Relaxed structures: NiSc2SnO6

In NiSc2SnO6, every Ni atom was replaced by Co, Pd or Pt. Each began in the structure of NiSc2SnO6, and the atoms and the lattice relaxed within its symmetry.

NiSc2SnO6 (P-6m2), unstable to distortion according to a learned potential, relaxed in PBEsol (GPAW):
{"group": "P-6m2", "cell": {"a": 3.479, "c": 11.104}, "sites": [["Ni", "1b", 0, 0, 0.5], ["O", "1e", "2/3", "1/3", 0], ["O", "1f", "2/3", "1/3", 0.5], ["O", "2g", 0, 0, 0.3353], ["O", "2h", "1/3", "2/3", 0.1818], ["Sc", "2i", "2/3", "1/3", 0.2848], ["Sn", "1c", "1/3", "2/3", 0]]}

PdSc2SnO6 (P-6m2), held on the lattice of NiSc2SnO6, relaxed in PBEsol (GPAW):
{"group": "P-6m2", "cell": {"a": 3.472, "c": 11.149}, "sites": [["O", "1e", "2/3", "1/3", 0], ["O", "1f", "2/3", "1/3", 0.5], ["O", "2g", 0, 0, 0.3233], ["O", "2h", "1/3", "2/3", 0.1797], ["Pd", "1b", 0, 0, 0.5], ["Sc", "2i", "2/3", "1/3", 0.2729], ["Sn", "1c", "1/3", "2/3", 0]]}
